Relaxed structures: MgRh2Si

In MgRh2Si, every Mg atom was replaced by Al, Ag or In. Each began in the structure of MgRh2Si, and the atoms and the lattice relaxed within its symmetry.

MgRh2Si (P4/mmm), relaxed in optPBE-vdW (VASP):
{"group": "P4/mmm", "cell": {"a": 2.963, "c": 6.412}, "sites": [["Mg", "1a", 0, 0, 0], ["Rh", "2h", 0.5, 0.5, 0.2814], ["Si", "1b", 0, 0, 0.5]]}

MgRh2Si (P4/mmm), relaxed in rSCAN (GPAW):
{"group": "P4/mmm", "cell": {"a": 2.961, "c": 6.278}, "sites": [["Mg", "1a", 0, 0, 0], ["Rh", "2h", 0.5, 0.5, 0.2801], ["Si", "1b", 0, 0, 0.5]]}

AlRh2Si (P4/mmm), relaxed in PBEsol (our DFT code):
{"group": "P4/mmm", "cell": {"a": 2.833, "c": 6.491}, "sites": [["Al", "1a", 0, 0, 0], ["Rh", "2h", 0.5, 0.5, 0.2735], ["Si", "1b", 0, 0, 0.5]]}

AlRh2Si (P4/mmm), relaxed in optPBE-vdW (VASP):
{"group": "P4/mmm", "cell": {"a": 2.874, "c": 6.558}, "sites": [["Al", "1a", 0, 0, 0], ["Rh", "2h", 0.5, 0.5, 0.271], ["Si", "1b", 0, 0, 0.5]]}

AlRh2Si (P4/mmm), relaxed in rSCAN (GPAW):
{"group": "P4/mmm", "cell": {"a": 2.85, "c": 6.527}, "sites": [["Al", "1a", 0, 0, 0], ["Rh", "2h", 0.5, 0.5, 0.2736], ["Si", "1b", 0, 0, 0.5]]}

AgRh2Si (P4/mmm), relaxed in optPBE-vdW (VASP):
{"group": "P4/mmm", "cell": {"a": 2.904, "c": 6.912}, "sites": [["Ag", "1a", 0, 0, 0], ["Rh", "2h", 0.5, 0.5, 0.2981], ["Si", "1b", 0, 0, 0.5]]}

AgRh2Si (P4/mmm), relaxed in rSCAN (GPAW):
{"group": "P4/mmm", "cell": {"a": 2.883, "c": 6.844}, "sites": [["Ag", "1a", 0, 0, 0], ["Rh", "2h", 0.5, 0.5, 0.2977], ["Si", "1b", 0, 0, 0.5]]}

InRh2Si (P4/mmm), relaxed in PBEsol (our DFT code):
{"group": "P4/mmm", "cell": {"a": 2.888, "c": 6.932}, "sites": [["In", "1a", 0, 0, 0], ["Rh", "2h", 0.5, 0.5, 0.2963], ["Si", "1b", 0, 0, 0.5]]}

InRh2Si (P4/mmm), relaxed in optPBE-vdW (VASP):
{"group": "P4/mmm", "cell": {"a": 2.937, "c": 7.054}, "sites": [["In", "1a", 0, 0, 0], ["Rh", "2h", 0.5, 0.5, 0.2974], ["Si", "1b", 0, 0, 0.5]]}

InRh2Si (P4/mmm), relaxed in rSCAN (GPAW):
{"group": "P4/mmm", "cell": {"a": 2.909, "c": 6.981}, "sites": [["In", "1a", 0, 0, 0], ["Rh", "2h", 0.5, 0.5, 0.2969], ["Si", "1b", 0, 0, 0.5]]}

InRh2Si (P4/mmm), held on the lattice of MgRh2Si, relaxed in r2SCAN (our DFT code):
{"group": "P4/mmm", "cell": {"a": 2.926, "c": 6.371}, "sites": [["In", "1a", 0, 0, 0], ["Rh", "2h", 0.5, 0.5, 0.2884], ["Si", "1b", 0, 0, 0.5]]}

InRh2Si (P4/mmm), held on the lattice of MgRh2Si, relaxed in PBEsol (our DFT code):
{"group": "P4/mmm", "cell": {"a": 2.909, "c": 6.426}, "sites": [["In", "1a", 0, 0, 0], ["Rh", "2h", 0.5, 0.5, 0.2889], ["Si", "1b", 0, 0, 0.5]]}

InRh2Si (P4/mmm), held on the lattice of MgRh2Si, relaxed in optPBE-vdW (VASP):
{"group": "P4/mmm", "cell": {"a": 2.962, "c": 6.417}, "sites": [["In", "1a", 0, 0, 0], ["Rh", "2h", 0.5, 0.5, 0.2877], ["Si", "1b", 0, 0, 0.5]]}

InRh2Si (P4/mmm), held on the lattice of MgRh2Si, relaxed in rSCAN (GPAW):
{"group": "P4/mmm", "cell": {"a": 2.959, "c": 6.284}, "sites": [["In", "1a", 0, 0, 0], ["Rh", "2h", 0.5, 0.5, 0.2863], ["Si", "1b", 0, 0, 0.5]]}
